Computed properties of ZnCd2SnO5 (P3m1)

ZnCd2SnO5 was modelled from ZnGe2SnO5 (P3m1; itself made from Ge2Sb2Te5 by substitution) by replacing Ge by Cd.

The geometry is from rev-vdW-DF2 (VASP, 520 eV cutoff) under symmetry constraints.

Computing times, on virtual CPUs of a shared server
Method | k-points | One run
rev-vdW-DF2 (VASP) | 11×11×2 | 2.6 min on 2 CPUs
One run is the wall time to compute the 9-atom cell from scratch, at fixed geometry with those k-points, plus any analysis of its bands, orbitals and charges, which differs between methods.

The cell's proportions changed by 30% as it relaxed. A machine-learned potential finds that this structure, once disturbed, distorts and gains at least 86 meV per atom. The density of states is a broadened average over interpolated bands, and can be 20% or more from the value at the Fermi level itself. The orbitals' densities at the program's own Fermi level add up to more than the rev-vdW-DF2 density of states. Two such values in three are over 10% too low, and some by half.

Property | rev-vdW-DF2
Formation energy (eV/atom) | −1.169
Volume per atom (Å³) | 13.04
Density of states at E_F (states/eV per atom) | 0.21

It has no band gap in rev-vdW-DF2, and the states at the Fermi level are mainly O p.

The crystal is trigonal (P3m1). Its primitive cell in POSCAR format:
ZnCd2SnO5
1.0
3.3428 0 0
-1.6714 2.8949 0
0 0 12.1296
O Zn Cd Sn
5 1 2 1
Direct
0 0 0.9893
0.6667 0.3333 0.7462
0.3333 0.6667 0.2211
0.3333 0.6667 0.5836
0.6667 0.3333 0.4075
0 0 0.3632
0.3333 0.6667 0.904
0.6667 0.3333 0.1372
0 0 0.6478